WV3Si2Ge2 (Pm)

This crystal was built from WTi3Si2Ge2 (Pm; itself made from TiSi by substitution) by replacing Ti by V.

Method
Structure relaxed by r2SCAN in the program VASP. Relaxed separately: PBEsol (GPAW) and the machine-learned potential SevenNet-0.

Computing times, on virtual CPUs of a shared Intel Xeon server
Method | k-points | One run
r2SCAN (VASP) | 7×11×4 | not given
r2SCAN (GPAW) | 7×11×4 | 3.9 min on 8 CPUs
PBEsol (GPAW) | 7×11×4 | 3 min on 4 CPUs
rSCAN (GPAW) | 7×11×4 | 6.5 min on 6 CPUs
SevenNet-0 | n/a | under 1 s on 1 CPU
One run is the wall time to compute the 8-atom cell from scratch, at fixed geometry with those k-points, plus any analysis of its bands, orbitals and charges, which differs between methods.

The density of states is a broadened average over interpolated bands, and can be 20% or more from the value at the Fermi level itself.

Structure
data_WV3Si2Ge2
_symmetry_space_group_name_H-M 'Pm'
_symmetry_Int_Tables_number 6
_cell_length_a 4.819
_cell_length_b 3.058
_cell_length_c 7.643
_cell_angle_alpha 90
_cell_angle_beta 90.2
_cell_angle_gamma 90
loop_
_atom_site_label
_atom_site_fract_x
_atom_site_fract_y
_atom_site_fract_z
Si1 0.3585 0 0.7464
Si2 0.8668 0.5 0.2526
V1 0.022 0 0.4932
V2 0.5257 0.5 0.5072
V3 0.0243 0 0.007
Ge1 0.3791 0 0.2549
Ge2 0.8924 0.5 0.7462
W1 0.5252 0.5 0.9924

Properties
Property | r2SCAN | PBEsol | SevenNet-0
Formation energy (eV/atom) | −0.120 | −0.223 | −0.269
Volume per atom (Å³) | 14.08 | 13.93 | 14.64
Bulk modulus (GPa) | n/a | n/a | 159
Density of states at E_F (states/eV per atom) | 0.59 | 0.66 | n/a

It has no band gap in r2SCAN, and the states at the Fermi level are mainly V d.

Stability
At 0 K, SevenNet-0 finds no imaginary vibration in a supercell of 64 atoms.